Relaxed structures from a DFT study of Ru on C's site in C (Fd-3m); neutral

They can include metastable forms, forms that only their symmetry keeps from distorting, and reference structures, such as a clean host or a free molecule. Many lattices were held, and may come from another functional.

A supercell with the defect (63 C and 1 Ru atoms), relaxed in r2SCAN:
64
Lattice="0 0 7.1222 0 -7.1222 0 7.1222 0 0" pbc="T T T"
Ru 0.445 -6.677 0.445
C 4.006 -6.677 0.445
C 2.264 -4.859 0.428
C 0.445 -3.116 0.445
C 4.006 -3.116 0.445
C 5.749 -1.373 0.428
C 5.749 -4.859 0.462
C 2.264 -1.373 0.462
C 3.122 -5.789 1.333
C 1.334 -4.001 1.333
C 4.873 -3.983 1.334
C 3.14 -2.249 1.334
C 6.679 -2.231 1.333
C 4.891 -0.443 1.333
C 6.522 -5.632 1.491
C 1.491 -0.6 1.491
C 4 -4.894 2.228
C 2.228 -3.123 2.228
C 5.785 -3.109 2.228
C 4.013 -1.338 2.228
C 2.264 -6.695 2.264
C 5.749 -6.66 2.264
C 0.428 -4.859 2.264
C 0.463 -1.373 2.264
C 1.334 -5.789 3.121
C 4.873 -5.789 3.14
C 3.114 -4.009 3.114
C 6.679 -3.983 3.14
C 1.334 -2.249 3.14
C 4.899 -2.224 3.114
C 3.14 -0.444 3.14
C 6.679 -0.443 3.121
C 0.445 -6.677 4.006
C 4.006 -6.677 4.006
C 2.228 -4.894 4
C 5.785 -4.894 4.013
C 0.445 -3.116 4.006
C 4.006 -3.116 4.006
C 2.228 -1.338 4.013
C 5.785 -1.338 4
C 3.14 -5.789 4.873
C 6.679 -5.789 4.891
C 1.334 -3.983 4.873
C 4.899 -4.009 4.899
C 3.114 -2.224 4.899
C 6.679 -2.249 4.873
C 1.334 -0.443 4.891
C 4.873 -0.444 4.873
C 2.264 -6.66 5.749
C 5.749 -6.695 5.749
C 0.463 -4.859 5.749
C 0.428 -1.373 5.749
C 4.013 -4.894 5.784
C 2.228 -3.109 5.784
C 5.785 -3.123 5.784
C 4 -1.338 5.784
C 1.491 -5.632 6.522
C 6.522 -0.6 6.522
C 4.891 -5.789 6.679
C 3.14 -3.983 6.679
C 6.679 -4.001 6.679
C 1.334 -2.231 6.679
C 4.873 -2.249 6.679
C 3.122 -0.443 6.679

A supercell with the defect (215 C and 1 Ru atoms), relaxed in r2SCAN:
216
Lattice="0 0 10.6834 0 -10.6834 0 10.6834 0 0" pbc="T T T"
Ru 0.446 -10.239 0.444
C 4.013 -10.238 0.445
C 7.561 -10.238 0.445
C 5.787 -8.455 0.445
C 2.27 -8.414 0.427
C 0.445 -6.671 0.445
C 4.023 -6.66 0.443
C 7.55 -6.66 0.448
C 2.228 -4.897 0.445
C 5.787 -4.897 0.445
C 9.345 -4.897 0.445
C 0.445 -3.122 0.445
C 4.024 -3.133 0.448
C 7.551 -3.133 0.443
C 9.304 -1.379 0.427
C 5.787 -1.338 0.445
C 9.303 -8.413 0.464
C 2.271 -1.38 0.463
C 3.127 -9.349 1.334
C 6.673 -9.345 1.338
C 1.333 -7.556 1.334
C 4.9 -7.563 1.336
C 8.423 -7.532 1.339
C 3.12 -5.783 1.336
C 6.669 -5.779 1.336
C 10.236 -5.782 1.338
C 1.338 -4.011 1.338
C 4.904 -4.014 1.336
C 8.453 -4.009 1.336
C 3.151 -2.261 1.338
C 6.674 -2.23 1.336
C 10.24 -2.237 1.334
C 4.901 -0.447 1.338
C 8.446 -0.443 1.334
C 10.08 -9.189 1.494
C 1.495 -0.604 1.495
C 5.787 -10.238 2.228
C 4.01 -8.457 2.226
C 7.552 -8.45 2.234
C 2.226 -6.674 2.226
C 5.785 -6.674 2.228
C 9.34 -6.662 2.234
C 0.445 -4.897 2.228
C 4.01 -4.899 2.228
C 7.564 -4.894 2.228
C 2.234 -3.131 2.234
C 5.789 -3.12 2.228
C 9.347 -3.119 2.226
C 4.022 -1.344 2.234
C 7.564 -1.336 2.226
C 2.27 -10.256 2.27
C 9.303 -10.219 2.27
C 0.426 -8.413 2.27
C 0.463 -1.379 2.27
C 1.333 -9.349 3.128
C 4.9 -9.347 3.12
C 3.115 -7.568 3.115
C 6.67 -7.563 3.121
C 1.336 -5.783 3.121
C 4.896 -5.787 3.117
C 8.453 -5.78 3.121
C 3.121 -4.013 3.121
C 6.677 -4.006 3.117
C 10.238 -4.009 3.12
C 4.903 -2.23 3.121
C 8.458 -2.225 3.115
C 6.674 -0.445 3.121
C 10.239 -0.443 3.128
C 8.423 -9.345 3.151
C 10.235 -7.532 3.151
C 1.339 -2.261 3.151
C 3.151 -0.448 3.151
C 0.445 -10.238 4.013
C 4.023 -10.241 4.023
C 7.55 -10.236 4.023
C 2.226 -8.457 4.01
C 5.785 -8.455 4.01
C 9.34 -8.45 4.022
C 0.442 -6.66 4.023
C 4.006 -6.677 4.006
C 7.565 -6.674 4.009
C 2.228 -4.899 4.009
C 5.787 -4.897 4.007
C 9.346 -4.894 4.01
C 0.448 -3.133 4.023
C 4.009 -3.119 4.009
C 7.568 -3.116 4.006
C 2.234 -1.344 4.022
C 5.789 -1.338 4.009
C 9.347 -1.336 4.01
C 3.12 -9.347 4.9
C 6.669 -9.347 4.904
C 10.236 -9.345 4.901
C 1.336 -7.563 4.9
C 4.896 -7.566 4.896
C 8.453 -7.563 4.904
C 3.117 -5.787 4.896
C 6.676 -5.786 4.898
C 10.238 -5.779 4.904
C 1.336 -4.014 4.904
C 4.898 -4.007 4.898
C 8.456 -4.006 4.896
C 3.121 -2.23 4.903
C 6.677 -2.227 4.896
C 10.238 -2.23 4.9
C 1.338 -0.447 4.901
C 4.904 -0.446 4.904
C 8.453 -0.445 4.9
C 2.228 -10.238 5.787
C 5.787 -10.238 5.787
C 9.345 -10.238 5.787
C 0.445 -8.455 5.787
C 4.01 -8.455 5.785
C 7.564 -8.455 5.789
C 2.228 -6.674 5.785
C 5.787 -6.676 5.787
C 9.346 -6.674 5.789
C 0.445 -4.897 5.787
C 4.008 -4.897 5.787
C 7.566 -4.897 5.787
C 2.228 -3.119 5.789
C 5.787 -3.117 5.787
C 9.346 -3.12 5.785
C 0.445 -1.338 5.787
C 4.01 -1.338 5.789
C 7.564 -1.338 5.785
C 1.338 -9.345 6.673
C 4.904 -9.347 6.669
C 8.453 -9.347 6.674
C 3.121 -7.563 6.67
C 6.677 -7.566 6.678
C 10.238 -7.563 6.674
C 1.336 -5.779 6.669
C 4.898 -5.786 6.676
C 8.456 -5.787 6.678
C 3.117 -4.006 6.678
C 6.676 -4.007 6.676
C 10.238 -4.014 6.669
C 1.336 -2.23 6.674
C 4.896 -2.227 6.678
C 8.453 -2.23 6.67
C 3.12 -0.446 6.674
C 6.669 -0.446 6.669
C 10.236 -0.447 6.673
C 0.445 -10.238 7.561
C 4.024 -10.236 7.55
C 7.551 -10.241 7.55
C 5.789 -8.455 7.564
C 9.347 -8.457 7.564
C 2.234 -8.45 7.552
C 0.448 -6.66 7.55
C 4.009 -6.674 7.564
C 7.568 -6.677 7.567
C 2.228 -4.894 7.564
C 5.787 -4.897 7.566
C 9.346 -4.899 7.564
C 0.443 -3.133 7.55
C 4.006 -3.116 7.567
C 7.565 -3.119 7.564
C 2.227 -1.336 7.564
C 5.785 -1.338 7.564
C 9.34 -1.344 7.552
C 3.151 -9.345 8.423
C 10.24 -9.349 8.446
C 1.339 -7.532 8.423
C 10.236 -2.261 8.423
C 1.334 -0.444 8.446
C 8.423 -0.448 8.423
C 6.674 -9.347 8.453
C 4.903 -7.563 8.453
C 8.458 -7.568 8.458
C 3.121 -5.78 8.453
C 6.677 -5.787 8.456
C 10.238 -5.783 8.453
C 1.336 -4.01 8.453
C 4.896 -4.006 8.456
C 8.453 -4.013 8.453
C 3.115 -2.225 8.458
C 6.67 -2.23 8.453
C 4.9 -0.446 8.453
C 9.304 -10.256 9.304
C 2.271 -10.22 9.303
C 5.787 -10.238 9.345
C 7.564 -8.457 9.347
C 0.463 -8.414 9.304
C 4.022 -8.45 9.34
C 2.234 -6.662 9.34
C 5.789 -6.674 9.345
C 9.347 -6.674 9.347
C 0.445 -4.897 9.345
C 4.01 -4.894 9.345
C 7.564 -4.899 9.345
C 2.227 -3.119 9.347
C 5.785 -3.119 9.345
C 9.34 -3.131 9.34
C 0.427 -1.38 9.303
C 4.01 -1.336 9.347
C 7.552 -1.344 9.34
C 1.495 -9.189 10.079
C 10.079 -0.604 10.079
C 4.901 -9.345 10.236
C 8.446 -9.349 10.24
C 6.674 -7.563 10.238
C 10.239 -7.556 10.24
C 3.151 -7.532 10.235
C 1.338 -5.782 10.236
C 4.904 -5.779 10.238
C 8.453 -5.783 10.238
C 3.12 -4.01 10.238
C 6.669 -4.014 10.238
C 10.236 -4.011 10.236
C 8.423 -2.261 10.235
C 1.334 -2.237 10.24
C 4.9 -2.23 10.238
C 3.128 -0.444 10.24
C 6.673 -0.447 10.236

A supercell with the defect (63 C and 1 Ru atoms), relaxed in HSE06 with r2SCAN's correction to the forces for the k-mesh:
64
Lattice="0 0 7.0868 0 -7.0868 0 7.0868 0 0" pbc="T T T"
Ru 0.445 -6.646 0.441
C 3.987 -6.645 0.442
C 2.253 -4.835 0.427
C 0.444 -3.101 0.442
C 3.987 -3.101 0.443
C 5.721 -1.368 0.427
C 5.721 -4.835 0.458
C 2.253 -1.368 0.458
C 3.105 -5.759 1.328
C 1.326 -3.98 1.328
C 4.848 -3.962 1.328
C 3.123 -2.237 1.328
C 6.645 -2.219 1.328
C 4.866 -0.44 1.328
C 6.488 -5.603 1.484
C 1.484 -0.598 1.486
C 3.981 -4.871 2.216
C 2.218 -3.107 2.216
C 5.756 -3.095 2.216
C 3.993 -1.332 2.216
C 2.253 -6.66 2.252
C 5.721 -6.629 2.252
C 0.428 -4.835 2.252
C 0.459 -1.367 2.252
C 1.326 -5.759 3.106
C 4.848 -5.759 3.125
C 3.098 -3.987 3.099
C 6.644 -3.962 3.125
C 1.327 -2.237 3.125
C 4.873 -2.212 3.099
C 3.123 -0.441 3.125
C 6.645 -0.44 3.106
C 0.444 -6.645 3.986
C 3.987 -6.644 3.985
C 2.218 -4.87 3.979
C 5.756 -4.871 3.992
C 0.443 -3.101 3.985
C 3.987 -3.101 3.985
C 2.218 -1.332 3.992
C 5.756 -1.332 3.979
C 3.123 -5.759 4.849
C 1.327 -3.962 4.849
C 6.644 -2.237 4.849
C 4.848 -0.441 4.849
C 6.645 -5.759 4.868
C 4.873 -3.987 4.875
C 3.098 -2.212 4.875
C 1.326 -0.44 4.868
C 5.721 -6.66 5.719
C 2.253 -6.628 5.719
C 0.459 -4.835 5.719
C 0.428 -1.368 5.719
C 3.993 -4.87 5.755
C 2.218 -3.095 5.755
C 5.756 -3.107 5.755
C 3.981 -1.332 5.755
C 1.484 -5.601 6.489
C 6.487 -0.598 6.489
C 4.866 -5.759 6.647
C 3.123 -3.962 6.646
C 6.645 -3.98 6.647
C 1.326 -2.219 6.647
C 4.848 -2.237 6.646
C 3.105 -0.44 6.647

A supercell with the defect (63 C and 1 Ru atoms), relaxed in PBEsol with r2SCAN's correction to the forces for the k-mesh:
64
Lattice="0 0 7.1099 0 -7.1099 0 7.1099 0 0" pbc="T T T"
Ru 0.444 -6.665 0.445
C 4 -6.666 0.443
C 2.26 -4.851 0.429
C 0.445 -3.111 0.443
C 4 -3.111 0.444
C 5.74 -1.372 0.429
C 5.74 -4.851 0.458
C 2.26 -1.372 0.458
C 3.115 -5.778 1.332
C 1.33 -3.993 1.332
C 4.864 -3.975 1.333
C 3.133 -2.244 1.333
C 6.667 -2.226 1.332
C 4.882 -0.442 1.332
C 6.507 -5.619 1.491
C 1.489 -0.6 1.49
C 3.994 -4.886 2.223
C 2.225 -3.118 2.223
C 5.775 -3.105 2.223
C 4.006 -1.336 2.223
C 2.26 -6.681 2.259
C 5.74 -6.652 2.259
C 0.431 -4.851 2.259
C 0.46 -1.372 2.259
C 1.33 -5.778 3.116
C 4.864 -5.777 3.135
C 3.108 -4 3.11
C 6.666 -3.975 3.135
C 1.332 -2.245 3.135
C 4.889 -2.219 3.11
C 3.133 -0.443 3.135
C 6.667 -0.442 3.116
C 0.445 -6.666 3.998
C 4 -6.666 3.999
C 2.225 -4.886 3.992
C 5.775 -4.886 4.005
C 0.445 -3.111 3.999
C 4 -3.111 3.998
C 2.225 -1.336 4.005
C 5.775 -1.336 3.992
C 3.133 -5.777 4.865
C 6.667 -5.778 4.884
C 1.332 -3.975 4.865
C 4.889 -4 4.891
C 3.108 -2.219 4.891
C 6.666 -2.245 4.865
C 1.33 -0.442 4.884
C 4.864 -0.443 4.865
C 2.26 -6.652 5.738
C 5.74 -6.681 5.738
C 0.46 -4.851 5.738
C 0.43 -1.372 5.738
C 4.006 -4.886 5.773
C 2.225 -3.105 5.773
C 5.775 -3.118 5.773
C 3.994 -1.336 5.773
C 1.489 -5.62 6.51
C 6.508 -0.6 6.509
C 4.882 -5.778 6.668
C 3.133 -3.975 6.667
C 6.667 -3.993 6.668
C 1.33 -2.226 6.668
C 4.864 -2.245 6.667
C 3.115 -0.442 6.668
